Computed properties of V2PdAsS4 (P-3m1)

V2PdAsS4 was derived from V2PdAuS4 (P-3m1) by replacing Au by As.

How was it computed?
Structure relaxed by r2SCAN in our DFT code. Also run on that structure: the hybrid HSE06 (our DFT code). Relaxed separately: PBEsol (our DFT code).

Computing times, on virtual CPUs of a shared AMD EPYC server
Method | k-points | One run
r2SCAN (our DFT code) | 15×15×3 | 63 s on 1 CPU
PBEsol (our DFT code) | 15×15×3 | 44 s on 1 CPU
TM (VASP) | 15×15×3 | not given
r2SCAN+SOC (our DFT code) | 15×15×3 | 93 s on 4 CPUs
HSE06 (our DFT code) | 12×12×3 | 33 s on 8 CPUs
PBEsol+DMFT (w2dynamics) | 12×12×2 | not given
One run is the wall time to compute the 8-atom cell from scratch, at fixed geometry with those k-points, plus any analysis of its bands, orbitals and charges, which differs between methods. DMFT's k-points and times are for primitive cells, which can have fewer atoms, and one run covers its bands and all the iterations of its loop.

A machine-learned potential finds that this structure, once disturbed, distorts and gains at least 30 meV per atom. The formation energy's elemental references include the S8 molecule. HSE06 tends to make a metal's bands too wide and its moments too large, so a GGA is often nearer to measurement. The density of states is a broadened average over interpolated bands, and can be 20% or more from the value at the Fermi level itself.

Where are the atoms?
The crystal is trigonal (P-3m1). Its primitive cell in POSCAR format:
V2PdAsS4
1.0
3.1504 0 0
-1.5752 2.7283 0
0 0 15.4949
S V Pd As
4 2 1 1
Direct
0 0 0.1476
0 0 0.8524
0 0 0.3349
0 0 0.6651
0.3333 0.6667 0.2416
0.6667 0.3333 0.7584
0 0 0
0 0 0.5

What does the calculation predict?
Property | Method and value
Formation energy (eV/atom) | r2SCAN gives −0.752, PBEsol gives −0.759
Volume per atom (Å³) | r2SCAN gives 16.65, PBEsol gives 15.96
Bulk modulus (GPa) | PBEsol gives 111
Density of states at E_F (states/eV per atom) | r2SCAN gives 0.48, HSE06 gives 0.33, PBEsol gives 0.47
Shear modulus (GPa) | PBEsol gives 44
Debye temperature from elasticity (K) | PBEsol gives 381

It has no band gap in r2SCAN. It has none in HSE06 either. Dynamical mean-field theory (PBEsol+DMFT in w2dynamics; U = 5.1 eV and J = 0.7 eV on Pd d; U = 4.9 eV and J = 0.64 eV on V d; a static U of 2 eV on As p and 3 eV on S p) describes the paramagnet at 600 K. Such results depend on U and J, and some true Mott insulators stay metals. The paramagnet is a Fermi liquid. It has a mass enhancement of 1.3 and no large unscreened d moment.

What is known of its stability?
At 0 K, PBEsol finds no imaginary vibration at the zone centre, though the machine-learned potential PET-MAD-S 1.6 finds it unstable, with imaginary vibration in a supercell of 32 atoms (down to 83i cm⁻¹).